Relaxed structures: Gd2TiAlO6

In Gd2TiAlO6, every Gd atom was replaced by Sc, Y, Ce or Bi. Each began in the structure of Gd2TiAlO6, and the atoms and the lattice relaxed within its symmetry.

Gd2TiAlO6 (P4/mmm), spin-polarized, unstable to distortion according to a learned potential, relaxed in PBEsol (VASP):
{"group": "P4/mmm", "cell": {"a": 5.345, "c": 3.805}, "sites": [["Al", "1c", 0.5, 0.5, 0], ["Gd", "2e", 0, 0.5, 0.5], ["O", "1b", 0, 0, 0.5], ["O", "1d", 0.5, 0.5, 0.5], ["O", "4j", 0.2557, 0.2557, 0], ["Ti", "1a", 0, 0, 0]]}

Sc2TiAlO6 (P4/mmm), unstable to distortion according to a learned potential, relaxed in PBEsol (VASP):
{"group": "P4/mmm", "cell": {"a": 5.23, "c": 3.734}, "sites": [["Al", "1c", 0.5, 0.5, 0], ["O", "1b", 0, 0, 0.5], ["O", "1d", 0.5, 0.5, 0.5], ["O", "4j", 0.255, 0.255, 0], ["Sc", "2e", 0, 0.5, 0.5], ["Ti", "1a", 0, 0, 0]]}

Y2TiAlO6 (P4/mmm), spin-polarized, unstable to distortion according to a learned potential, relaxed in PBEsol (VASP):
{"group": "P4/mmm", "cell": {"a": 5.313, "c": 3.779}, "sites": [["Al", "1c", 0.5, 0.5, 0], ["O", "1b", 0, 0, 0.5], ["O", "1d", 0.5, 0.5, 0.5], ["O", "4j", 0.2566, 0.2566, 0], ["Ti", "1a", 0, 0, 0], ["Y", "2e", 0, 0.5, 0.5]]}

Bi2TiAlO6 (P4/mmm), unstable to distortion according to a learned potential, relaxed in PBEsol (VASP):
{"group": "P4/mmm", "cell": {"a": 5.42, "c": 3.873}, "sites": [["Al", "1c", 0.5, 0.5, 0], ["Bi", "2e", 0, 0.5, 0.5], ["O", "1b", 0, 0, 0.5], ["O", "1d", 0.5, 0.5, 0.5], ["O", "4j", 0.2536, 0.2536, 0], ["Ti", "1a", 0, 0, 0]]}

Bi2TiAlO6 (P4/mmm), held on the lattice of Gd2TiAlO6, relaxed in PBEsol (VASP):
{"group": "P4/mmm", "cell": {"a": 5.344, "c": 3.805}, "sites": [["Al", "1c", 0.5, 0.5, 0], ["Bi", "2e", 0, 0.5, 0.5], ["O", "1b", 0, 0, 0.5], ["O", "1d", 0.5, 0.5, 0.5], ["O", "4j", 0.2542, 0.2542, 0], ["Ti", "1a", 0, 0, 0]]}
